Relaxed structures: ZnGa2S2Se2

In ZnGa2S2Se2, every Zn atom was replaced by Mg, Ni or Cd. Each began in the structure of ZnGa2S2Se2, and the atoms and the lattice relaxed within its symmetry.

CdGa2S2Se2 (C2), relaxed in PBEsol (VASP):
{"group": "C2", "cell": {"a": 7.856, "b": 10.46, "c": 5.572, "beta": 133.61}, "sites": [["Cd", "2b", 0, 0.2549, 0.5], ["Ga", "2a", 0, 0.9964, 0], ["Ga", "2b", 0, 0.7535, 0.5], ["S", "4c", 0.2273, 0.8877, 0.4939], ["Se", "4c", 0.2179, 0.6099, 0.9689]]}

CdGa2S2Se2 (C2), held on the lattice of ZnGa2S2Se2, relaxed in PBEsol (VASP):
{"group": "C2", "cell": {"a": 7.539, "b": 10.567, "c": 5.373, "beta": 134.09}, "sites": [["Cd", "2b", 0, 0.2543, 0.5], ["Ga", "2a", 0, 0.9967, 0], ["Ga", "2b", 0, 0.7537, 0.5], ["S", "4c", 0.2391, 0.8906, 0.5154], ["Se", "4c", 0.2076, 0.607, 0.9687]]}
